Relaxed structures: ZrCoCu4

In ZrCoCu4, every Zr atom was replaced by Ti, Nb, Hf or Ta. Each began in the structure of ZrCoCu4, and the atoms and the lattice relaxed within its symmetry.

ZrCoCu4 (F-43m), spin-polarized, relaxed in HSE06 (our DFT code) (doubtful):
{"group": "F-43m", "cell": {"a": 6.909}, "sites": [["Co", "4c", 0.25, 0.25, 0.25], ["Cu", "16e", 0.1241, 0.1241, 0.6241], ["Zr", "4a", 0, 0, 0]]}

TiCoCu4 (F-43m), spin-polarized, relaxed in r2SCAN (VASP) (doubtful):
{"group": "F-43m", "cell": {"a": 6.695}, "sites": [["Co", "4c", 0.25, 0.25, 0.25], ["Cu", "16e", 0.1246, 0.1246, 0.6246], ["Ti", "4a", 0, 0, 0]]}

HfCoCu4 (F-43m), spin-polarized, relaxed in r2SCAN (VASP) (doubtful):
{"group": "F-43m", "cell": {"a": 6.79}, "sites": [["Co", "4c", 0.25, 0.25, 0.25], ["Cu", "16e", 0.1242, 0.1242, 0.6242], ["Hf", "4a", 0, 0, 0]]}

HfCoCu4 (F-43m), spin-polarized, relaxed in HSE06 (our DFT code) (doubtful):
{"group": "F-43m", "cell": {"a": 6.884}, "sites": [["Co", "4c", 0.25, 0.25, 0.25], ["Cu", "16e", 0.1242, 0.1242, 0.6242], ["Hf", "4a", 0, 0, 0]]}

TiCoCu4 (F-43m), held on the lattice of ZrCoCu4, spin-polarized, relaxed in PBEsol (our DFT code) (doubtful):
{"group": "F-43m", "cell": {"a": 6.733}, "sites": [["Co", "4c", 0.25, 0.25, 0.25], ["Cu", "16e", 0.1247, 0.1247, 0.6247], ["Ti", "4a", 0, 0, 0]]}

TiCoCu4 (F-43m), held on the lattice of ZrCoCu4, spin-polarized, relaxed in r2SCAN (VASP) (doubtful):
{"group": "F-43m", "cell": {"a": 6.829}, "sites": [["Co", "4c", 0.25, 0.25, 0.25], ["Cu", "16e", 0.1246, 0.1246, 0.6246], ["Ti", "4a", 0, 0, 0]]}
